Relaxed structures: BaSbO3

In BaSbO3, every Ba atom was replaced by Ca or Sr. Each began in the structure of BaSbO3, and the atoms and the lattice relaxed within its symmetry.

BaSbO3 (C2/m), relaxed in PBEsol (VASP):
{"group": "C2/m", "cell": {"a": 10.33, "b": 5.959, "c": 6.001, "beta": 125.37}, "sites": [["Ba", "4i", 0.2495, 0, 0.7475], ["O", "4i", 0.2376, 0.5, 0.7851], ["O", "8j", 0.0249, 0.2608, 0.2882], ["Sb", "2a", 0, 0, 0], ["Sb", "2d", 0, 0.5, 0.5]]}

BaSbO3 (C2/m), relaxed in PBEsol+D3(BJ) (Quantum ESPRESSO):
{"group": "C2/m", "cell": {"a": 10.294, "b": 5.934, "c": 5.983, "beta": 125.4}, "sites": [["Ba", "4i", 0.2496, 0, 0.7479], ["O", "4i", 0.2377, 0.5, 0.7853], ["O", "8j", 0.0249, 0.2607, 0.2882], ["Sb", "2a", 0, 0, 0], ["Sb", "2d", 0, 0.5, 0.5]]}

BaSbO3 (C2/m), relaxed in LDA (SIESTA):
{"group": "C2/m", "cell": {"a": 10.31, "b": 5.936, "c": 6.019, "beta": 125.4}, "sites": [["Ba", "4i", 0.2492, 0, 0.746], ["O", "4i", 0.2382, 0.5, 0.7966], ["O", "8j", 0.0317, 0.2591, 0.2951], ["Sb", "2a", 0, 0, 0], ["Sb", "2d", 0, 0.5, 0.5]]}

CaSbO3 (C2/m), unstable to distortion according to a learned potential, relaxed in r2SCAN (VASP):
{"group": "C2/m", "cell": {"a": 9.858, "b": 5.775, "c": 5.741, "beta": 124.03}, "sites": [["Ca", "4i", 0.2468, 0, 0.7196], ["O", "4i", 0.2287, 0.5, 0.8517], ["O", "8j", 0.0702, 0.2594, 0.3387], ["Sb", "2a", 0, 0, 0], ["Sb", "2d", 0, 0.5, 0.5]]}

SrSbO3 (C2/m), relaxed in PBEsol+D3(BJ) (Quantum ESPRESSO):
{"group": "C2/m", "cell": {"a": 10.005, "b": 5.801, "c": 5.888, "beta": 124.87}, "sites": [["O", "4i", 0.2341, 0.5, 0.8317], ["O", "8j", 0.0558, 0.2586, 0.3225], ["Sb", "2a", 0, 0, 0], ["Sb", "2d", 0, 0.5, 0.5], ["Sr", "4i", 0.2474, 0, 0.733]]}

SrSbO3 (C2/m), relaxed in LDA (SIESTA):
{"group": "C2/m", "cell": {"a": 10.025, "b": 5.801, "c": 5.917, "beta": 124.66}, "sites": [["O", "4i", 0.2343, 0.5, 0.8347], ["O", "8j", 0.059, 0.2572, 0.3253], ["Sb", "2a", 0, 0, 0], ["Sb", "2d", 0, 0.5, 0.5], ["Sr", "4i", 0.2468, 0, 0.7316]]}

CaSbO3 (C2/m), held on the lattice of BaSbO3, relaxed in PBEsol (VASP):
{"group": "C2/m", "cell": {"a": 10.33, "b": 5.959, "c": 6.001, "beta": 125.37}, "sites": [["Ca", "4i", 0.2487, 0, 0.7131], ["O", "4i", 0.2283, 0.5, 0.8511], ["O", "8j", 0.07, 0.2608, 0.3403], ["Sb", "2a", 0, 0, 0], ["Sb", "2d", 0, 0.5, 0.5]]}

CaSbO3 (C2/m), held on the lattice of BaSbO3, relaxed in r2SCAN (VASP):
{"group": "C2/m", "cell": {"a": 10.374, "b": 5.987, "c": 6.005, "beta": 125.33}, "sites": [["Ca", "4i", 0.2487, 0, 0.7156], ["O", "4i", 0.2267, 0.5, 0.8465], ["O", "8j", 0.0676, 0.2621, 0.3389], ["Sb", "2a", 0, 0, 0], ["Sb", "2d", 0, 0.5, 0.5]]}

CaSbO3 (C2/m), held on the lattice of BaSbO3, relaxed in HSE06 (VASP):
{"group": "C2/m", "cell": {"a": 10.359, "b": 5.978, "c": 6.002, "beta": 125.34}, "sites": [["Ca", "4i", 0.2484, 0, 0.7142], ["O", "4i", 0.2264, 0.5, 0.8448], ["O", "8j", 0.0668, 0.2623, 0.3382], ["Sb", "2a", 0, 0, 0], ["Sb", "2d", 0, 0.5, 0.5]]}
